Relaxed structures from a DFT study of interstitial B in Dy2O3 (Ia-3)

They can include metastable forms and reference structures, such as a clean host or a free molecule. Learned potentials proposed many of the starting structures, and made any amorphous part.

A periodic cell (BDy32O48, atomic moments summing to 0.6 μB), relaxed in r2SCAN:
81
Lattice="0 0 -10.5989 0 10.5989 0 10.5989 0 0" pbc="T T T"
Dy 7.918 2.284 -10.568
Dy 2.681 3.02 -10.583
Dy 10.593 5.341 -10.564
Dy 10.588 10.566 -10.556
O 3.803 1.381 -9.561
O 6.798 3.927 -9.56
O 1.458 6.73 -9.615
O 9.102 9.209 -9.564
O 1.034 3.812 -9.275
O 6.348 6.798 -9.267
O 4.251 9.11 -9.261
O 9.557 1.497 -9.214
O 3.975 4.273 -9.17
O 6.643 1.034 -9.119
O 9.215 6.367 -9.1
O 1.374 9.548 -9.091
Dy 5.284 2.655 -8.298
Dy 0 7.94 -8.282
Dy 2.413 5.401 -8.069
Dy 7.619 5.301 -7.961
Dy 8.249 10.573 -7.976
Dy 2.994 0.015 -7.947
Dy 0.042 2.671 -7.568
Dy 5.318 7.97 -7.641
O 1.375 1.017 -6.775
O 9.24 4.263 -6.785
O 3.975 6.391 -6.816
O 6.657 9.552 -6.778
O 4.255 1.512 -6.685
O 6.34 3.807 -6.698
O 1.096 6.802 -6.695
O 9.517 9.063 -6.683
O 1.758 4.015 -6.638
O 9.018 1.305 -6.407
O 6.806 6.673 -6.381
O 3.806 9.237 -6.372
Dy 7.911 2.931 -5.377
Dy 0.185 5.194 -5.354
Dy 10.535 10.552 -5.375
Dy 5.254 0.009 -5.305
Dy 2.582 2.448 -5.339
Dy 5.318 5.317 -5.321
Dy 2.668 7.632 -5.32
Dy 7.936 8.247 -5.295
B 0.229 2.84 -4.47
O 6.755 1.357 -4.275
O 3.868 3.952 -4.288
O 9.141 6.563 -4.279
O 1.484 9.277 -4.283
O 0.648 1.547 -3.872
O 9.594 3.417 -3.886
O 4.261 6.796 -3.945
O 6.33 9.101 -3.934
O 3.821 1.096 -3.821
O 6.729 4.234 -3.844
O 1.402 6.39 -3.831
O 9.204 9.509 -3.823
Dy 5.291 2.652 -3.03
Dy 10.593 7.925 -3.022
Dy 7.611 0.002 -2.664
Dy 2.963 5.271 -2.69
Dy 8.286 5.292 -2.657
Dy 2.279 10.591 -2.649
Dy 5.287 7.947 -2.329
Dy 0.004 2.664 -1.989
O 6.697 6.34 -1.56
O 3.894 9.574 -1.55
O 9.196 1.001 -1.414
O 6.332 1.497 -1.394
O 4.262 3.804 -1.411
O 1.389 4.314 -1.409
O 9.54 6.797 -1.396
O 1.029 9.104 -1.392
O 3.809 6.673 -1.06
O 6.775 9.229 -1.061
O 1.522 1.358 -1.012
O 9.068 3.946 -1.009
Dy 5.33 5.294 -0.053
Dy 5.276 0.011 -0.031
Dy 7.948 7.618 -0.026
Dy 2.644 8.302 -0.032

A periodic cell (BDy32O48, atomic moments summing to 0.6 μB), relaxed in r2SCAN:
81
Lattice="0 0 -10.5989 0 10.5989 0 10.5989 0 0" pbc="T T T"
Dy 2.635 2.988 -10.597
Dy 5.269 5.323 -10.587
Dy 10.593 5.346 -10.59
Dy 7.951 7.606 -10.584
O 3.885 1.402 -9.598
O 6.779 3.955 -9.565
O 9.123 9.225 -9.583
O 1.476 6.779 -9.505
O 9.492 1.58 -9.294
O 1.025 3.845 -9.242
O 6.337 6.796 -9.217
O 4.286 9.076 -9.241
O 6.685 1.041 -9.102
O 3.906 4.267 -9.102
O 9.212 6.343 -9.087
O 1.428 9.952 -9.052
Dy 5.329 2.681 -8.314
Dy 10.559 8.017 -8.151
Dy 2.27 5.31 -7.948
Dy 7.6 5.314 -7.944
Dy 3.31 10.595 -7.935
Dy 8.331 10.557 -7.928
B 0.83 10.37 -7.759
Dy 10.522 2.688 -7.668
Dy 5.316 7.918 -7.578
O 1.414 1.005 -7.181
O 9.201 4.258 -6.791
O 3.889 6.337 -6.795
O 6.623 9.566 -6.788
O 4.289 1.531 -6.652
O 6.338 3.8 -6.672
O 1.011 6.731 -6.647
O 9.261 8.841 -6.583
O 1.456 3.871 -6.366
O 9.115 1.359 -6.335
O 6.729 6.623 -6.326
O 3.891 9.209 -6.285
Dy 10.544 10.413 -5.404
Dy 5.333 0.006 -5.259
Dy 2.643 2.313 -5.307
Dy 7.938 2.979 -5.298
Dy 5.246 5.269 -5.304
Dy 10.577 5.28 -5.282
Dy 2.608 7.636 -5.328
Dy 7.829 8.186 -5.198
O 3.738 3.903 -4.258
O 6.796 1.384 -4.234
O 9.083 6.624 -4.207
O 1.47 9.197 -4.208
O 1.021 1.458 -4.036
O 9.518 3.793 -3.925
O 4.239 6.791 -3.926
O 6.283 9.142 -3.869
O 3.903 1.059 -3.801
O 6.631 4.25 -3.801
O 1.355 6.337 -3.804
O 9.204 9.502 -3.797
Dy 5.274 2.651 -2.981
Dy 10.579 7.93 -2.967
Dy 2.277 0.006 -2.673
Dy 7.616 0.001 -2.659
Dy 2.97 5.313 -2.651
Dy 8.257 5.28 -2.628
Dy 0.005 2.662 -2.352
Dy 5.268 7.956 -2.298
O 9.215 1.083 -1.536
O 1.365 4.269 -1.498
O 6.637 6.348 -1.489
O 3.907 9.57 -1.494
O 6.334 1.497 -1.391
O 4.24 3.824 -1.369
O 9.525 6.794 -1.362
O 1.017 9.114 -1.322
O 1.476 1.395 -1.089
O 6.806 9.226 -1.052
O 9.121 3.941 -1.046
O 3.75 6.704 -1.024
Dy 5.342 0.011 -0.033
Dy 10.524 0.063 -0.048
Dy 7.922 2.349 -0.024
Dy 2.651 8.319 -0.009
